Hexagonal Y5AlAs6 from first principles

This crystal was derived from In5AlN6 (P3m1; itself made from InN by substitution) by replacing In by Y, then replacing N by As.

How was it computed?
We optimised the atoms and lattice with plane-wave PBEsol in VASP, keeping the symmetry. For comparison we relaxed it with the machine-learned potential PET-MAD-S 1.6+D3(BJ).

Computing times, on virtual CPUs of a shared server
Method | k-points | One run
PBEsol (VASP) | 7×7×2 | 7.2 min on 1 CPU
r2SCAN (VASP) | 7×7×2 | 17 min on 2 CPUs
PET-MAD-S 1.6+D3(BJ) | n/a | under 1 s on 1 CPU
One run is the wall time to compute the 12-atom cell from scratch, at fixed geometry with those k-points, plus any analysis of its bands, orbitals and charges, which differs between methods.

Where are the atoms?
The crystal is hexagonal (P-6m2). Its primitive cell in fractional coordinates:
a, b, c = 4.819, 4.819, 16.888 Å; α, β, γ = 90°, 90°, 120°
As 0.3333 0.6667 0.6854
As 0.6667 0.3333 0.8533
As 0.3333 0.6667 0.3533
As 0.6667 0.3333 0.5126
As 0.3333 0.6667 0.0212
As 0.6667 0.3333 0.1941
Al 0.6667 0.3333 0.3533
Y 0.3333 0.6667 0.8533
Y 0.6667 0.3333 0.0232
Y 0.3333 0.6667 0.5178
Y 0.6667 0.3333 0.6835
Y 0.3333 0.6667 0.1889

Y has 5 As at 2.78 to 2.89 Å; Al has 5 As at 2.69 to 2.78 Å.

What does the calculation predict?
Property | PBEsol | PET-MAD-S 1.6+D3(BJ)
Formation energy (eV/atom) | −1.035 | −1.309
Volume per atom (Å³) | 28.30 | 28.76
Bulk modulus (GPa) | n/a | 62

It has no band gap in PBEsol.

What is known of its stability?
At 0 K, PET-MAD-S 1.6+D3(BJ) finds no imaginary vibration in a supercell of 48 atoms.